Relaxed structures: WS2

A uniaxial stress strained WS2 along [11-20]. Positive strain is tensile. The atoms and the rest of the lattice relaxed, so that the only stress is the imposed one.

WS2 (P63/mmc), relaxed in LDA (GPAW):
{"group": "P6_3/mmc", "cell": {"a": 3.124, "c": 12.135}, "sites": [["S", "4f", "1/3", "2/3", 0.6214], ["W", "2c", "1/3", "2/3", 0.25]]}

WS2 (P63/mmc), relaxed in vdW-DF-cx (SIESTA):
{"group": "P6_3/mmc", "cell": {"a": 3.164, "c": 12.186}, "sites": [["S", "4f", "1/3", "2/3", 0.62], ["W", "2c", "1/3", "2/3", 0.25]]}

WS2 (P63/mmc), +0.75% uniaxial strain along [11-20], relaxed in r2SCAN+D3(BJ) (VASP):
{"group": "Cmcm", "cell": {"a": 3.193, "b": 5.479, "c": 12.383}, "sites": [["S", "8f", 0, 0.3324, 0.1242], ["W", "4c", 0, 0.3338, 0.75]]}

WS2 (P63/mmc), +0.75% uniaxial strain along [11-20], relaxed in rev-vdW-DF2 (VASP):
{"group": "Cmcm", "cell": {"a": 3.194, "b": 5.482, "c": 12.384}, "sites": [["S", "8f", 0, 0.3326, 0.1229], ["W", "4c", 0, 0.3335, 0.75]]}

WS2 (P63/mmc), +0.75% uniaxial strain along [11-20], relaxed in LDA (GPAW):
{"group": "Cmcm", "cell": {"a": 3.147, "b": 5.402, "c": 12.12}, "sites": [["S", "8f", 0, 0.3329, 0.1215], ["W", "4c", 0, 0.3332, 0.75]]}

WS2 (P63/mmc), +0.75% uniaxial strain along [11-20], relaxed in r2SCAN+rVV10 (VASP):
{"group": "Cmcm", "cell": {"a": 3.191, "b": 5.475, "c": 12.467}, "sites": [["S", "8f", 0, 0.3323, 0.1249], ["W", "4c", 0, 0.3338, 0.75]]}

WS2 (P63/mmc), +0.75% uniaxial strain along [11-20], relaxed in vdW-DF-cx (SIESTA):
{"group": "Cmcm", "cell": {"a": 3.188, "b": 5.472, "c": 12.167}, "sites": [["S", "8f", 0, 0.3329, 0.1201], ["W", "4c", 0, 0.3332, 0.75]]}

WS2 (P63/mmc), +1.5% uniaxial strain along [11-20], relaxed in r2SCAN+D3(BJ) (VASP):
{"group": "Cmcm", "cell": {"a": 3.216, "b": 5.47, "c": 12.369}, "sites": [["S", "8f", 0, 0.3315, 0.1243], ["W", "4c", 0, 0.3342, 0.75]]}

WS2 (P63/mmc), +1.5% uniaxial strain along [11-20], relaxed in rev-vdW-DF2 (VASP):
{"group": "Cmcm", "cell": {"a": 3.217, "b": 5.472, "c": 12.368}, "sites": [["S", "8f", 0, 0.3313, 0.123], ["W", "4c", 0, 0.3343, 0.75]]}

WS2 (P63/mmc), +1.5% uniaxial strain along [11-20], relaxed in LDA (GPAW):
{"group": "Cmcm", "cell": {"a": 3.171, "b": 5.393, "c": 12.106}, "sites": [["S", "8f", 0, 0.3321, 0.1217], ["W", "4c", 0, 0.3335, 0.75]]}

WS2 (P63/mmc), +1.5% uniaxial strain along [11-20], relaxed in r2SCAN+rVV10 (VASP):
{"group": "Cmcm", "cell": {"a": 3.214, "b": 5.466, "c": 12.45}, "sites": [["S", "8f", 0, 0.3316, 0.125], ["W", "4c", 0, 0.3341, 0.75]]}

WS2 (P63/mmc), +1.5% uniaxial strain along [11-20], relaxed in vdW-DF-cx (SIESTA):
{"group": "Cmcm", "cell": {"a": 3.212, "b": 5.462, "c": 12.158}, "sites": [["S", "8f", 0, 0.331, 0.1202], ["W", "4c", 0, 0.3345, 0.75]]}

WS2 (P63/mmc), +2.25% uniaxial strain along [11-20], relaxed in r2SCAN+D3(BJ) (VASP):
{"group": "Cmcm", "cell": {"a": 3.24, "b": 5.46, "c": 12.355}, "sites": [["S", "8f", 0, 0.3306, 0.1244], ["W", "4c", 0, 0.3345, 0.75]]}

WS2 (P63/mmc), +2.25% uniaxial strain along [11-20], relaxed in rev-vdW-DF2 (VASP):
{"group": "Cmcm", "cell": {"a": 3.241, "b": 5.463, "c": 12.353}, "sites": [["S", "8f", 0, 0.3302, 0.1231], ["W", "4c", 0, 0.3348, 0.75]]}

WS2 (P63/mmc), +2.25% uniaxial strain along [11-20], relaxed in LDA (GPAW):
{"group": "Cmcm", "cell": {"a": 3.194, "b": 5.384, "c": 12.092}, "sites": [["S", "8f", 0, 0.3313, 0.1218], ["W", "4c", 0, 0.3336, 0.75]]}

WS2 (P63/mmc), +2.25% uniaxial strain along [11-20], relaxed in r2SCAN+rVV10 (VASP):
{"group": "Cmcm", "cell": {"a": 3.238, "b": 5.456, "c": 12.435}, "sites": [["S", "8f", 0, 0.3307, 0.1251], ["W", "4c", 0, 0.3343, 0.75]]}

WS2 (P63/mmc), +2.25% uniaxial strain along [11-20], relaxed in vdW-DF-cx (SIESTA):
{"group": "Cmcm", "cell": {"a": 3.236, "b": 5.453, "c": 12.142}, "sites": [["S", "8f", 0, 0.3307, 0.1203], ["W", "4c", 0, 0.3342, 0.75]]}

WS2 (P63/mmc), +2.25% uniaxial strain along [11-20], other dimensions held, relaxed in r2SCAN+D3(BJ) (VASP):
{"group": "Cmcm", "cell": {"a": 3.24, "b": 5.489, "c": 12.395}, "sites": [["S", "8f", 0, 0.3312, 0.125], ["W", "4c", 0, 0.3343, 0.75]]}

WS2 (P63/mmc), +2.25% uniaxial strain along [11-20], other dimensions held, relaxed in rev-vdW-DF2 (VASP):
{"group": "Cmcm", "cell": {"a": 3.241, "b": 5.49, "c": 12.398}, "sites": [["S", "8f", 0, 0.3311, 0.1237], ["W", "4c", 0, 0.3342, 0.75]]}

WS2 (P63/mmc), +2.25% uniaxial strain along [11-20], other dimensions held, relaxed in LDA (GPAW):
{"group": "Cmcm", "cell": {"a": 3.194, "b": 5.411, "c": 12.135}, "sites": [["S", "8f", 0, 0.3316, 0.1225], ["W", "4c", 0, 0.3337, 0.75]]}

WS2 (P63/mmc), +2.25% uniaxial strain along [11-20], other dimensions held, relaxed in r2SCAN+rVV10 (VASP):
{"group": "Cmcm", "cell": {"a": 3.238, "b": 5.485, "c": 12.48}, "sites": [["S", "8f", 0, 0.3314, 0.1258], ["W", "4c", 0, 0.334, 0.75]]}

WS2 (P63/mmc), +2.25% uniaxial strain along [11-20], other dimensions held, relaxed in vdW-DF-cx (SIESTA):
{"group": "Cmcm", "cell": {"a": 3.236, "b": 5.481, "c": 12.187}, "sites": [["S", "8f", 0, 0.3313, 0.121], ["W", "4c", 0, 0.334, 0.75]]}
